Relaxed structures: SiGe3O8

The amount of B in SiGe3O8 was varied, by putting it in place of one Ge atom (site 1 of 2) in cells of 36 and 24 atoms. In each cell the atoms and the lattice relaxed.

B substituting for Ge (site 1 of 2) in SiGe3O8 (Immm), 11.1% B, spin-polarized, relaxed in PBEsol (VASP):
36
Lattice="-4.3562 4.3748 0 4.3862 4.4049 0 -0.015 -4.3898 -8.4318" pbc="T T T"
O 1.344 1.33 -8.369
O -1.392 -1.398 -8.338
Ge -2.193 2.15 -7.055
O 0.807 -0.934 -7.036
O -0.894 0.804 -7.036
O 3.501 0.894 -7.015
Si 2.151 2.15 -6.958
O 0.873 3.498 -7.013
O 1.35 1.325 -5.746
Ge 0.094 0.054 -5.626
O -2.999 1.329 -5.553
O -1.333 2.983 -5.576
Ge 0 4.376 -5.609
O -1.402 -1.341 -5.502
O 0.911 -0.883 -4.224
O -0.858 0.875 -4.224
Si -2.174 2.184 -4.224
B 2.341 3.072 -4.224
O 1.006 3.456 -4.224
O -0.81 5.163 -4.224
O -1.333 2.983 -2.871
O 2.984 3.064 -2.945
O 1.387 5.734 -2.894
Ge 0.094 0.054 -2.821
Ge 0 4.376 -2.838
O 1.35 1.325 -2.701
Si 2.151 2.151 -1.489
O -0.894 0.804 -1.411
Ge -2.193 2.15 -1.392
O -3.549 3.441 -1.411
O 0.873 3.498 -1.434
O -0.856 5.269 -1.432
O 1.344 1.33 -0.078
O 2.994 3.007 -0.109
Ge -0.006 4.36 -0.008
Ge 0.009 8.75 -0.007

B substituting for Ge (site 1 of 2) in SiGe3O8 (Immm), 16.7% B, spin-polarized, relaxed in PBEsol (VASP):
24
Lattice="0 0 -5.6154 -4.3556 4.3352 0 4.4216 4.4011 0" pbc="T T T"
Ge -0.012 0.026 -5.614
Ge 0.018 4.315 -5.601
O -1.275 3.048 -5.446
Si -2.103 2.262 -4.197
O 1.029 3.625 -4.197
O 3.471 5.248 -4.197
O -0.716 5.303 -4.197
Ge -2.103 6.545 -4.197
O 0.914 7.869 -4.197
O -1.275 3.048 -2.947
Ge -0.012 0.026 -2.779
Ge 0.018 4.315 -2.792
O -2.959 5.69 -2.746
O 1.383 5.807 -2.668
O -1.284 7.357 -2.706
O -0.79 0.841 -1.389
O 0.915 3.469 -1.389
O -0.84 5.227 -1.389
B 1.361 6.441 -1.389
Si -2.147 6.526 -1.389
O 1 7.782 -1.389
O 1.383 5.807 -0.11
O -1.284 7.357 -0.072
O -2.959 5.69 -0.032
